Relaxed structures from a DFT study of interstitial As in MoS2 (R3m)

They can include metastable forms and reference structures, such as a clean host or a free molecule. Learned potentials proposed many of the starting structures, and made any amorphous part.

A periodic cell (AsMo16S32, charge +1), relaxed in HSE06:
49
Lattice="6.3508 -3.6667 -6.1949 0 7.3333 -6.1949 6.3508 3.6667 6.1949" pbc="T T T"
As 7.031 2.223 -9.109
S 6.368 -1.774 -7.749
S 4.777 0.923 -7.676
S 9.497 3.648 -7.689
S 3.224 3.651 -7.748
S 4.817 6.412 -7.742
S 7.948 6.404 -7.718
S 6.362 3.754 -7.588
Mo 4.773 -0.908 -6.176
Mo 3.191 1.84 -6.174
Mo 6.378 7.336 -6.185
Mo 6.361 1.831 -6.102
Mo 9.575 1.853 -6.112
Mo 4.731 4.622 -6.135
Mo 7.983 4.611 -6.117
S 1.612 6.454 -4.919
S 6.337 -1.885 -4.653
S 3.131 3.684 -4.652
S 11.124 6.446 -4.723
S 4.755 0.909 -4.61
S 7.97 0.891 -4.585
S 6.347 3.701 -4.594
S 9.584 3.703 -4.599
S 4.767 6.467 -4.643
S 7.972 6.471 -4.627
S 6.338 7.313 -1.59
S 6.365 1.845 -1.521
S 3.2 1.882 -1.546
S 9.545 1.86 -1.544
S 4.763 4.6 -1.509
S 7.97 4.591 -1.54
S 1.681 4.533 -1.388
Mo 3.254 0.043 -0.068
Mo 7.95 8.222 -0.094
Mo 9.526 0.014 -0.031
Mo 4.78 2.765 0.018
Mo 7.962 2.763 -0.001
Mo 6.372 5.498 -0.021
Mo 4.781 8.257 -0.017
Mo 1.617 2.695 0.071
S 6.38 1.845 1.54
S 9.534 1.831 1.535
S 7.948 4.592 1.538
S 6.379 7.338 1.487
S 3.229 1.804 1.556
S 4.83 4.586 1.575
S 4.733 2.743 4.595
S 7.973 2.77 4.574
Mo 6.322 3.695 6.085

A periodic cell (AsMo16S32, charge +1), relaxed in DD-RSH-CAM:
49
Lattice="6.3508 -3.6667 -6.1949 0 7.3333 -6.1949 6.3508 3.6667 6.1949" pbc="T T T"
As 7.025 2.22 -9.111
S 6.368 -1.774 -7.749
S 4.777 0.923 -7.675
S 9.496 3.648 -7.689
S 3.224 3.651 -7.748
S 4.816 6.412 -7.741
S 7.948 6.405 -7.718
S 6.363 3.755 -7.586
Mo 4.773 -0.908 -6.176
Mo 3.191 1.84 -6.174
Mo 6.378 7.337 -6.185
Mo 6.361 1.831 -6.102
Mo 9.577 1.855 -6.111
Mo 4.73 4.623 -6.134
Mo 7.985 4.612 -6.116
S 1.611 6.453 -4.92
S 6.336 -1.884 -4.654
S 3.131 3.683 -4.652
S 11.124 6.446 -4.724
S 4.756 0.909 -4.611
S 7.971 0.892 -4.585
S 6.347 3.702 -4.594
S 9.585 3.703 -4.598
S 4.768 6.467 -4.642
S 7.972 6.472 -4.627
S 6.338 7.313 -1.591
S 6.365 1.845 -1.52
S 3.2 1.882 -1.546
S 9.545 1.86 -1.544
S 4.763 4.601 -1.509
S 7.97 4.592 -1.541
S 1.683 4.534 -1.387
Mo 3.255 0.043 -0.067
Mo 7.95 8.221 -0.094
Mo 9.526 0.014 -0.032
Mo 4.78 2.765 0.018
Mo 7.963 2.763 -0.001
Mo 6.373 5.497 -0.021
Mo 4.781 8.257 -0.018
Mo 1.617 2.694 0.072
S 6.381 1.846 1.54
S 9.534 1.831 1.535
S 7.948 4.592 1.538
S 6.378 7.338 1.486
S 3.23 1.804 1.556
S 4.831 4.586 1.576
S 4.732 2.742 4.595
S 7.973 2.769 4.575
Mo 6.321 3.695 6.084

A periodic cell (AsMo16S32, charge +2, atomic moments summing to 0.8 μB), relaxed in r2SCAN+rVV10:
49
Lattice="6.3508 -3.6667 -6.1949 0 7.3333 -6.1949 6.3508 3.6667 6.1949" pbc="T T T"
As 4.704 4.572 -9.063
S 6.376 -1.811 -7.715
S 4.795 0.933 -7.704
S 7.96 0.927 -7.694
S 9.541 3.668 -7.708
S 7.953 6.424 -7.689
S 3.14 3.646 -7.644
S 6.467 3.644 -7.633
Mo 4.773 -0.9 -6.177
Mo 7.977 -0.898 -6.152
Mo 0.016 7.341 -6.178
Mo 3.204 1.812 -6.131
Mo 6.376 1.82 -6.111
Mo 9.543 1.847 -6.136
Mo 1.581 4.623 -6.132
Mo 4.8 4.603 -6.091
Mo 8 4.602 -6.1
Mo 3.171 7.355 -6.118
Mo 6.396 7.372 -6.107
S 11.125 6.388 -4.653
S 6.377 -1.812 -4.627
S 4.778 0.908 -4.573
S 7.972 0.917 -4.571
S 3.185 3.676 -4.582
S 6.388 3.674 -4.556
S 9.577 3.669 -4.573
S 1.585 6.438 -4.574
S 4.785 6.449 -4.561
S 7.987 6.448 -4.564
S 1.609 -0.893 -1.512
S 3.191 1.85 -1.502
S 6.352 1.851 -1.512
S 9.532 1.855 -1.541
S 4.775 4.597 -1.503
S 7.955 4.605 -1.521
S 6.372 7.348 -1.52
S 4.777 10.084 -1.538
S 4.8 -0.807 -1.446
Mo 9.539 0.015 0.012
Mo 7.924 2.778 0.007
Mo 6.375 5.521 0.038
Mo 4.781 8.232 0.015
Mo 4.777 2.766 0.053
S 9.497 1.874 1.538
S 3.195 1.859 1.621
S 6.372 1.877 1.616
S 4.79 4.601 1.603
S 7.944 4.592 1.598
S 6.36 7.342 1.603

A periodic cell (AsMo16S32, charge +2, atomic moments summing to 0.8 μB), relaxed in r2SCAN+rVV10:
49
Lattice="6.3508 -3.6667 -6.1949 0 7.3333 -6.1949 6.3508 3.6667 6.1949" pbc="T T T"
S 4.76 0.902 -7.696
S 7.925 0.901 -7.709
S 3.177 3.648 -7.695
S 6.342 3.647 -7.696
S 1.592 6.385 -7.708
S 4.76 6.387 -7.713
S 7.929 6.385 -7.709
S 9.444 3.573 -7.641
S 11.111 6.459 -7.644
Mo 4.76 -0.944 -6.155
Mo 7.905 -0.927 -6.18
Mo 3.166 7.318 -6.173
Mo 6.355 7.318 -6.173
Mo 3.169 1.814 -6.137
Mo 6.351 1.814 -6.138
Mo 9.506 1.771 -6.106
Mo 4.76 4.546 -6.149
Mo 11.111 4.539 -6.105
Mo 1.608 4.574 -6.118
Mo 7.912 4.575 -6.119
Mo 0.033 7.316 -6.133
Mo 9.487 7.316 -6.133
S 6.344 -1.844 -4.593
S 4.761 0.887 -4.59
S 7.908 0.872 -4.573
S 3.186 3.639 -4.572
S 6.335 3.639 -4.573
S 9.508 3.632 -4.564
S 1.602 6.407 -4.572
S 4.76 6.391 -4.626
S 7.919 6.406 -4.573
S 11.111 6.4 -4.586
As 4.753 8.305 -2.874
S 3.163 1.819 -1.536
S 6.358 1.82 -1.535
S 9.529 1.808 -1.522
S 12.691 1.808 -1.523
S 4.761 4.567 -1.493
S 7.946 4.568 -1.513
S 6.428 7.24 -1.445
Mo 4.76 2.733 0.015
Mo 7.966 2.74 0.017
Mo 6.365 5.438 0.09
S 3.136 1.841 1.544
S 6.383 1.84 1.546
S 9.527 1.822 1.602
S 4.76 4.528 1.632
S 7.963 4.538 1.623
S 6.362 7.299 1.632
